Relaxed structures: Zn2SSe

One point defect at a time was put into Zn2SSe: Se-on-S antisite (site 2 of 4); Se vacancy (site 1 of 4); Se vacancy (site 2 of 4). The perfect cell has 32 atoms. Its lattice was held, and the atoms relaxed.

Zn2SSe (Cm), relaxed in r2SCAN:
{"group": "Cm", "cell": {"a": 14.494, "b": 3.903, "c": 13.512, "beta": 117.82}, "sites": [["S", "2a", 0.1897, 0, 0.928], ["S", "2a", 0.4348, 0.5, 0.1362], ["S", "2a", 0.4375, 0, 0.3849], ["S", "2a", 0.4383, 0.5, 0.6341], ["Se", "2a", 0.1842, 0.5, 0.6773], ["Se", "2a", 0.1864, 0, 0.4269], ["Se", "2a", 0.1872, 0.5, 0.1751], ["Se", "2a", 0.44, 0, 0.8862], ["Zn", "2a", 0.0062, 0, 0.8304], ["Zn", "2a", 0.2498, 0, 0.7959], ["Zn", "2a", 0.2511, 0.5, 0.0368], ["Zn", "2a", 0.2558, 0, 0.2941], ["Zn", "2a", 0.256, 0.5, 0.5466], ["Zn", "2a", 0.4932, 0, 0.5784], ["Zn", "2a", 0.4941, 0.5, 0.331], ["Zn", "2a", 0.4965, 0, 0.0881]]}

Zn2SSe (started in Cm), relaxed in PBEsol (doubtful: it relaxed to a cell whose proportions differ from the given one's by over 8%):
32
Lattice="-7.2037 1.9398 -0.0065 0 7.7592 0 -0.9258 -1.9398 -11.8781" pbc="T T T"
S -4.109 1.94 -11.027
S -4.109 5.82 -11.027
Se -7.98 1.939 -10.534
Se -7.98 5.819 -10.534
Zn -2.081 1.939 -9.864
Zn -2.081 5.819 -9.864
Zn -5.805 1.94 -9.46
Zn -5.805 5.82 -9.46
Se -5.604 3.88 -8.048
Se -5.604 7.76 -8.048
S -2.336 1.939 -7.535
S -2.336 5.819 -7.535
Zn -3.472 0 -6.871
Zn -3.472 3.879 -6.871
Zn -7.462 3.88 -6.501
Zn -7.462 7.76 -6.501
Se -7.208 1.94 -5.076
Se -7.208 5.82 -5.076
S -3.889 3.879 -4.575
S -3.889 7.759 -4.575
Zn -5.038 1.939 -3.935
Zn -5.038 5.819 -3.935
Zn -1.841 0 -3.496
Zn -1.841 3.88 -3.496
Se -1.596 1.94 -2.081
Se -1.596 5.82 -2.081
S -5.407 1.939 -1.622
S -5.407 5.819 -1.622
Zn -6.596 3.879 -1.054
Zn -6.596 7.759 -1.054
Zn -3.386 1.94 -0.438
Zn -3.386 5.82 -0.438

Zn2SSe (Cm), relaxed in HSE06:
{"group": "Cm", "cell": {"a": 14.576, "b": 3.93, "c": 13.608, "beta": 117.86}, "sites": [["S", "2a", 0.1897, 0, 0.928], ["S", "2a", 0.4349, 0.5, 0.1362], ["S", "2a", 0.4376, 0, 0.385], ["S", "2a", 0.4385, 0.5, 0.6343], ["Se", "2a", 0.1844, 0.5, 0.6773], ["Se", "2a", 0.1866, 0, 0.4269], ["Se", "2a", 0.1874, 0.5, 0.1753], ["Se", "2a", 0.44, 0, 0.8863], ["Zn", "2a", 0.0058, 0, 0.8305], ["Zn", "2a", 0.2496, 0, 0.7957], ["Zn", "2a", 0.2509, 0.5, 0.0368], ["Zn", "2a", 0.2556, 0, 0.294], ["Zn", "2a", 0.2559, 0.5, 0.5465], ["Zn", "2a", 0.4933, 0, 0.5784], ["Zn", "2a", 0.494, 0.5, 0.331], ["Zn", "2a", 0.4965, 0, 0.088]]}

A neutral Se-on-S antisite (site 2 of 4) in Zn2SSe (Cm), 32-atom cell, relaxed in r2SCAN:
32
Lattice="-7.2468 1.9517 -0.0062 0 7.8067 0 -0.9309 -1.9517 -11.9516" pbc="T T T"
S -4.113 1.94 -11.079
S -4.12 5.868 -11.071
Se -8.022 1.939 -10.579
Se -8.034 5.867 -10.579
Zn -2.073 1.944 -9.926
Zn -2.091 5.862 -9.891
Zn -5.829 1.951 -9.517
Zn -5.841 5.856 -9.514
Se -5.634 3.902 -8.102
Se -5.642 7.809 -8.098
S -2.34 1.949 -7.59
S -2.353 5.858 -7.562
Zn -3.496 0.01 -6.93
Zn -3.487 3.893 -6.926
Zn -7.502 3.897 -6.548
Zn -7.505 7.813 -6.539
Se -7.257 1.955 -5.105
Se -7.261 5.852 -5.127
S -3.896 3.889 -4.622
S -3.913 7.82 -4.63
Zn -5.076 1.955 -3.963
Zn -5.056 5.851 -4.05
Zn -1.868 0.001 -3.529
Zn -1.841 3.903 -3.514
Se -1.635 1.943 -2.099
Se -1.609 5.865 -2.104
S -5.44 1.955 -1.633
Se -5.441 5.851 -1.633
Zn -6.693 3.841 -1.038
Zn -6.675 7.868 -1.038
Zn -3.414 1.95 -0.434
Zn -3.337 5.857 -0.393

A neutral Se-on-S antisite (site 2 of 4) in Zn2SSe (Cm), 32-atom cell, relaxed in PBEsol (doubtful: it relaxed to a cell whose proportions differ from the given one's by over 8%):
32
Lattice="-7.2037 1.9398 -0.0065 0 7.7592 0 -0.9258 -1.9398 -11.8781" pbc="T T T"
S -4.088 1.927 -11.012
S -4.095 5.833 -11.003
Se -7.974 1.926 -10.515
Se -7.988 5.832 -10.516
Zn -2.063 1.932 -9.865
Zn -2.081 5.827 -9.828
Zn -5.793 1.94 -9.46
Zn -5.807 5.82 -9.457
Se -5.599 3.879 -8.051
Se -5.608 7.761 -8.048
S -2.327 1.937 -7.545
S -2.342 5.822 -7.515
Zn -3.474 0.011 -6.886
Zn -3.465 3.868 -6.881
Zn -7.461 3.873 -6.51
Zn -7.463 7.766 -6.5
Se -7.213 1.944 -5.073
Se -7.217 5.817 -5.095
S -3.873 3.865 -4.593
S -3.893 7.773 -4.602
Zn -5.023 5.815 -4.026
Zn -5.045 1.944 -3.938
Zn -1.861 0.001 -3.509
Zn -1.832 3.88 -3.493
Se -1.626 1.931 -2.086
Se -1.6 5.83 -2.091
S -5.405 1.943 -1.624
Se -5.407 5.815 -1.623
Zn -6.651 3.815 -1.033
Zn -6.633 7.823 -1.034
Zn -3.394 1.938 -0.43
Zn -3.316 5.822 -0.387

A neutral Se-on-S antisite (site 2 of 4) in Zn2SSe (Cm), 32-atom cell, relaxed in HSE06:
32
Lattice="-7.288 1.9651 -0.0008 0 7.8606 0 -0.9271 -1.9651 -12.0303" pbc="T T T"
S -4.129 1.953 -11.149
S -4.136 5.908 -11.141
Se -8.059 1.953 -10.645
Se -8.071 5.907 -10.645
Zn -2.073 1.958 -9.991
Zn -2.09 5.902 -9.957
Zn -5.853 1.965 -9.573
Zn -5.866 5.896 -9.57
Se -5.663 3.929 -8.151
Se -5.67 7.862 -8.148
S -2.349 1.962 -7.64
S -2.362 5.898 -7.613
Zn -3.511 0.01 -6.973
Zn -3.503 3.92 -6.969
Zn -7.539 3.925 -6.583
Zn -7.542 7.867 -6.575
Se -7.3 5.893 -5.156
Se -7.296 1.968 -5.135
S -3.933 7.874 -4.658
S -3.915 3.917 -4.65
Zn -5.082 5.891 -4.07
Zn -5.102 1.969 -3.986
Zn -1.873 0.001 -3.55
Zn -1.847 3.93 -3.535
Se -1.644 1.956 -2.113
Se -1.619 5.905 -2.118
S -5.472 1.969 -1.64
Se -5.472 5.891 -1.641
Zn -6.729 3.869 -1.039
Zn -6.713 7.921 -1.04
Zn -3.43 1.964 -0.435
Zn -3.355 5.897 -0.394

A neutral Se vacancy (site 1 of 4) in Zn2SSe (Cm), 32-atom cell, relaxed in r2SCAN:
31
Lattice="-7.2468 1.9517 -0.0062 0 7.8067 0 -0.9309 -1.9517 -11.9516" pbc="T T T"
S -4.251 1.879 -10.959
S -4.337 5.933 -10.989
Se -8.055 1.918 -10.583
Se -0.857 3.934 -10.555
Zn -2.24 5.879 -9.995
Zn -2.125 1.927 -9.922
Zn -5.971 1.589 -9.26
Zn -6.013 6.244 -9.245
Se -5.663 3.911 -8.174
S -2.337 1.968 -7.563
S -2.288 5.812 -7.634
Zn -7.073 7.779 -7.161
Zn -3.558 3.918 -6.932
Zn -2.977 -0.045 -6.692
Zn -7.419 3.932 -6.499
Se -7.224 1.831 -5.268
Se -7.208 5.992 -5.241
S -3.898 3.913 -4.613
S -3.886 7.795 -4.597
Zn -5.09 1.967 -4.012
Zn -5.101 5.838 -3.978
Zn -1.794 3.962 -3.571
Zn -1.773 -0.054 -3.525
Se -1.603 1.962 -2.148
Se -1.671 5.847 -2.006
S -5.465 1.947 -1.675
S -5.472 5.858 -1.629
Zn -6.654 3.895 -1.055
Zn -6.664 7.813 -1.026
Zn -3.425 1.963 -0.462
Zn -3.518 5.847 -0.293

A neutral Se vacancy (site 1 of 4) in Zn2SSe (Cm), 32-atom cell, relaxed in PBEsol (doubtful: it relaxed to a cell whose proportions differ from the given one's by over 8%):
31
Lattice="-7.2037 1.9398 -0.0065 0 7.7592 0 -0.9258 -1.9398 -11.8781" pbc="T T T"
S -4.231 1.864 -10.884
S -4.322 5.899 -10.919
Se -8.004 1.904 -10.516
Se -0.853 3.912 -10.489
Zn -2.115 1.913 -9.86
Zn -2.234 5.846 -9.937
Zn -5.936 1.551 -9.19
Zn -5.979 6.218 -9.183
Se -5.628 3.887 -8.137
S -2.264 5.772 -7.59
S -2.317 1.963 -7.516
Zn -7.035 7.736 -7.124
Zn -3.538 3.895 -6.891
Zn -2.949 -0.044 -6.648
Zn -7.373 3.91 -6.463
Se -7.182 1.812 -5.245
Se -7.165 5.968 -5.216
S -3.877 3.89 -4.585
S -3.868 7.747 -4.567
Zn -5.06 1.956 -3.989
Zn -5.071 5.802 -3.952
Zn -1.785 3.942 -3.552
Zn -1.766 -0.057 -3.507
Se -1.592 1.951 -2.138
Se -1.663 5.811 -1.985
S -5.431 1.935 -1.666
S -5.439 5.822 -1.619
Zn -6.611 3.871 -1.049
Zn -6.62 7.766 -1.02
Zn -3.403 1.952 -0.459
Zn -3.5 5.809 -0.281

A neutral Se vacancy (site 1 of 4) in Zn2SSe (Cm), 32-atom cell, relaxed in HSE06:
31
Lattice="-7.288 1.9651 -0.0008 0 7.8606 0 -0.9271 -1.9651 -12.0303" pbc="T T T"
S -4.345 5.97 -11.063
S -4.26 1.899 -11.04
Se -8.101 1.932 -10.651
Se -0.854 3.959 -10.628
Zn -2.237 5.915 -10.053
Zn -2.126 1.942 -9.986
Zn -5.992 1.655 -9.35
Zn -6.033 6.264 -9.316
Se -5.689 3.94 -8.214
S -2.302 5.853 -7.68
S -2.342 1.979 -7.611
Zn -7.125 7.825 -7.18
Zn -3.568 3.941 -6.97
Zn -2.994 -0.045 -6.735
Zn -7.455 3.956 -6.53
Se -7.266 1.845 -5.292
Se -7.247 6.025 -5.261
S -3.918 3.937 -4.638
S -3.904 7.849 -4.624
Zn -5.117 1.979 -4.032
Zn -5.124 5.877 -3.999
Zn -1.801 3.983 -3.589
Zn -1.78 -0.05 -3.542
Se -1.616 1.975 -2.156
Se -1.677 5.887 -2.027
S -5.498 1.96 -1.68
S -5.504 5.898 -1.637
Zn -6.693 3.923 -1.058
Zn -6.703 7.865 -1.028
Zn -3.446 1.974 -0.459
Zn -3.529 5.892 -0.306

A neutral Se vacancy (site 2 of 4) in Zn2SSe (Cm), 32-atom cell, relaxed in r2SCAN:
31
Lattice="-7.2468 1.9517 -0.0062 0 7.8067 0 -0.9309 -1.9517 -11.9516" pbc="T T T"
S -4.231 1.952 -11.106
S -3.977 5.893 -11.052
Se -7.967 5.834 -10.603
Zn -6.414 1.752 -9.974
Zn -1.78 6.052 -10.039
Zn -2.405 2.339 -9.805
Zn -5.734 5.805 -9.472
Se -5.71 3.724 -8.269
Se -5.721 0.053 -8.199
S -2.356 5.905 -7.67
S -2.351 1.959 -7.557
Zn -3.579 3.925 -6.982
Zn -3.575 0.01 -6.945
Zn -7.434 3.915 -6.579
Zn -7.528 7.808 -6.553
Se -7.25 1.963 -5.116
Se -7.214 5.852 -5.118
S -3.873 3.895 -4.62
S -3.899 7.806 -4.584
Zn -5.076 1.963 -3.941
Zn -5.05 5.825 -3.889
Zn -1.814 0.037 -3.477
Zn -1.795 3.853 -3.49
Se -1.575 5.844 -2.106
Se -1.444 1.945 -1.974
S -5.409 1.924 -1.585
S -5.436 5.772 -1.535
Zn -6.595 7.757 -1.085
Zn -3.344 1.917 -0.477
Zn -6.569 3.779 -0.527
Zn -3.36 5.901 -0.438

A neutral Se vacancy (site 2 of 4) in Zn2SSe (Cm), 32-atom cell, relaxed in PBEsol (doubtful: it relaxed to a cell whose proportions differ from the given one's by over 8%):
31
Lattice="-7.2037 1.9398 -0.0065 0 7.7592 0 -0.9258 -1.9398 -11.8781" pbc="T T T"
S -4.23 1.942 -11.033
S -3.933 5.862 -10.975
Se -7.915 5.804 -10.533
Zn -1.717 6.066 -9.997
Zn -6.391 1.73 -9.904
Zn -2.397 2.324 -9.744
Zn -5.69 5.762 -9.417
Se -5.678 3.68 -8.229
Se -5.688 0.05 -8.146
S -2.344 5.871 -7.636
S -2.337 1.944 -7.504
Zn -3.549 0.006 -6.899
Zn -3.553 3.904 -6.95
Zn -7.389 3.891 -6.543
Zn -7.495 7.758 -6.515
Se -7.209 1.949 -5.084
Se -7.17 5.816 -5.085
S -3.854 3.871 -4.598
S -3.88 7.756 -4.552
Zn -5.046 1.95 -3.918
Zn -5.019 5.787 -3.859
Zn -1.807 0.036 -3.453
Zn -1.792 3.829 -3.475
Se -1.571 5.805 -2.089
Se -1.438 1.935 -1.96
S -5.379 1.909 -1.574
S -5.406 5.731 -1.518
Zn -6.56 7.706 -1.071
Zn -3.329 1.904 -0.463
Zn -6.532 3.754 -0.548
Zn -3.34 5.874 -0.422
